Relaxed structures: Sc7Cl10

One point defect at a time was put into Sc7Cl10: Sc vacancy (site 3 of 4); H interstitial. The perfect cell has 51 atoms. Its lattice was held, and the atoms relaxed.

Sc7Cl10 (C2/m), relaxed in PBEsol:
{"group": "C2/m", "cell": {"a": 18.792, "b": 3.498, "c": 12.204, "beta": 91.95}, "sites": [["Cl", "4i", 0.0603, 0.5, 0.1147], ["Cl", "4i", 0.0875, 0.5, 0.5896], ["Cl", "4i", 0.1027, 0, 0.3537], ["Cl", "4i", 0.1053, 0, 0.8715], ["Cl", "4i", 0.2192, 0, 0.1439], ["Sc", "2a", 0, 0, 0], ["Sc", "4i", 0.1666, 0.5, 0.7503], ["Sc", "4i", 0.1852, 0, 0.5291], ["Sc", "4i", 0.1907, 0.5, 0.2928]]}

A neutral Sc vacancy (site 3 of 4) in Sc7Cl10 (C2/m), 51-atom cell, relaxed in PBEsol:
50
Lattice="0 -10.4942 0 -9.3953 5.2471 0.1113 0.271 0 -12.2013" pbc="T T T"
Sc 0.169 0 -12.191
Cl -1.79 -6.997 -10.678
Cl -8.147 -3.516 -10.664
Cl -1.79 -3.497 -10.678
Cl -8.127 0 -10.708
Cl -1.893 0 -10.717
Cl -8.147 3.516 -10.664
Cl -5.109 -5.247 -10.361
Cl -5.111 -1.755 -10.367
Cl -5.111 1.755 -10.367
Sc -2.957 -8.723 -9.167
Sc -2.948 -5.247 -9.17
Sc -2.957 -1.771 -9.167
Sc -5.622 -6.998 -8.518
Sc -5.622 -3.496 -8.518
Sc -5.6 0 -8.524
Cl -7.304 -5.247 -7.75
Cl -7.292 -1.738 -7.744
Cl -7.292 1.738 -7.744
Cl -1.473 -8.707 -7.241
Cl -1.5 -5.247 -7.221
Cl -1.473 -1.787 -7.241
Sc -3.25 0 -6.499
Sc -3.33 -6.983 -6.421
Sc -3.33 -3.511 -6.421
Sc -5.739 -1.698 -5.707
Sc -5.739 1.698 -5.707
Sc -5.8 -5.247 -5.649
Cl -7.596 -3.455 -4.836
Cl -7.596 3.455 -4.836
Cl -7.108 0 -4.519
Cl -1.692 0 -4.375
Cl -1.795 -6.947 -4.31
Cl -1.795 -3.547 -4.31
Sc -3.522 -5.247 -3.517
Sc -3.298 -1.726 -3.498
Sc -3.298 1.726 -3.498
Sc -6.24 -3.507 -2.847
Sc -6.24 3.507 -2.847
Cl -4.354 0 -2.099
Cl -4.067 -7.039 -1.698
Cl -4.067 -3.455 -1.698
Cl -1.153 -8.762 -1.45
Cl -1.153 -1.733 -1.45
Cl -7.393 -5.247 -1.414
Cl -1.13 -5.247 -1.399
Cl -7.389 -1.806 -1.418
Cl -7.389 1.806 -1.418
Sc -9.374 -1.775 0.037
Sc -9.374 1.775 0.037

A neutral H interstitial in Sc7Cl10 (C2/m), 51-atom cell, relaxed in PBEsol:
52
Lattice="0 -10.4942 0 -9.3953 5.2471 0.1113 0.271 0 -12.2013" pbc="T T T"
Sc 0.236 -10.464 -12.181
Sc 0.246 -6.962 -12.187
Sc 0.236 -3.461 -12.181
Cl -8.029 -3.468 -10.707
Cl -8.029 0.037 -10.707
Cl -8.023 3.532 -10.707
Cl -1.747 -6.962 -10.584
Cl -1.761 -3.463 -10.589
Cl -1.761 0.032 -10.589
Cl -5.054 -5.214 -10.372
Cl -5.056 -1.715 -10.363
Cl -5.054 1.783 -10.372
Sc -2.943 -8.708 -9.096
Sc -2.943 -5.216 -9.096
Sc -2.943 -1.715 -9.089
Sc -5.64 -6.962 -8.555
Sc -5.627 -3.471 -8.541
Sc -5.627 0.04 -8.541
Cl -7.309 -5.213 -7.789
Cl -7.297 -1.715 -7.796
Cl -7.309 1.783 -7.789
Cl -1.504 -8.709 -7.152
Cl -1.504 -5.216 -7.152
Cl -1.498 -1.715 -7.15
Sc -3.369 -6.962 -6.39
Sc -3.357 -3.467 -6.392
Sc -3.357 0.037 -6.392
Sc -5.805 -5.212 -5.67
Sc -5.783 -1.715 -5.708
Sc -5.805 1.781 -5.67
Cl -7.637 -3.442 -4.893
Cl -7.637 0.011 -4.893
Cl -7.659 3.532 -4.91
Cl -1.851 -6.962 -4.272
Cl -1.838 -3.469 -4.272
Cl -1.838 0.039 -4.272
H -5.476 -1.715 -3.652
Sc -3.52 -5.217 -3.516
Sc -3.456 -1.715 -3.508
Sc -3.52 1.786 -3.516
Sc -6.2 -6.962 -2.972
Sc -6.216 -3.515 -2.936
Sc -6.216 0.084 -2.936
Cl -4.094 -6.962 -1.687
Cl -4.096 -3.45 -1.689
Cl -4.096 0.02 -1.689
Cl -7.412 -5.231 -1.499
Cl -7.397 -1.715 -1.477
Cl -7.412 1.801 -1.499
Cl -1.125 -8.712 -1.376
Cl -1.125 -5.212 -1.376
Cl -1.13 -1.715 -1.384
